NbRhCoNi3 (R3m)

NbRhCoNi3 was derived from NbRhNi4 (F-43m) by replacing 25% of the Ni by Co in an ordered pattern.

r2SCAN: meta-GGA DFT, gave the structure
PBEsol: plane-wave DFT, relaxed for itself
PET-OMat-S: machine-learned potential, relaxed for itself

Computing times, on virtual CPUs of a shared AMD EPYC server
Method | k-points | One run
r2SCAN | 11×11×11 | 3.4 min on 1 CPU
PBEsol | 11×11×11 | 2.4 min on 1 CPU
PET-OMat-S | n/a | under 1 s on 1 CPU
PBEsol+DMFT (w2dynamics) | 8×8×8 | not given
One run is the wall time to compute the 6-atom cell from scratch, at fixed geometry with those k-points, plus any analysis of its bands, orbitals and charges, which differs between methods. DMFT's k-points and times are for primitive cells, which can have fewer atoms, and one run covers its bands and all the iterations of its loop.

r2SCAN tends to overstate a metal's moments. The density of states is a broadened average over interpolated bands, and can be 20% or more from the value at the Fermi level itself. Bulk NbRhCoNi3 was computed with parallel spins. At its relaxed geometry under PBEsol, the lower of two antiparallel starts ends about 20 meV per magnetic atom lower, so the moment, gap and stability given are not the ground state's. That test may not hold for r2SCAN, which finds much larger moments.

{"space_group": "R3m (No. 160, hexagonal axes)", "abc_angstrom": [4.688, 4.688, 11.48], "angles": [90, 90, 120], "sites": [["Co", "3a", 0, 0, 0.3782], ["Ni", "9b", 0.1674, 0.3348, 0.2082], ["Nb", "3a", 0, 0, 0.9979], ["Rh", "3a", 0, 0, 0.7494]]}

Property | r2SCAN | PBEsol | PET-OMat-S
Formation energy (eV/atom) | −0.215 | −0.227 | −0.204
Spin moment per atom (μB) | 0.53 | 0.29 | n/a
Volume per atom (Å³) | 12.14 | 11.85 | 12.32
Bulk modulus (GPa) | n/a | 241 | 209
Density of states within 0.4 eV of E_F (states/eV per atom) | 0.90 | 1.32 | n/a

It has no band gap in r2SCAN, and the states at the Fermi level are mainly Ni d and Co d. Dynamical mean-field theory (PBEsol+DMFT in w2dynamics; U = 7.3 eV and J = 0.88 eV on Co d; U = 3 eV and J = 0.48 eV on Nb d; U = 8.5 eV and J = 0.93 eV on Ni d; U = 4.5 eV and J = 0.67 eV on Rh d) describes the paramagnet at 600 K. Such results depend on U and J. The paramagnet is a Fermi liquid. It has a mass enhancement of 1.7 and unscreened d moments of up to 0.7 μB.

At 0 K, r2SCAN finds no imaginary vibration at the zone centre. Its r2SCAN energy of mixing from NbRhNi4 and NbRhCo4 in the F-43m structure is +16 meV/atom.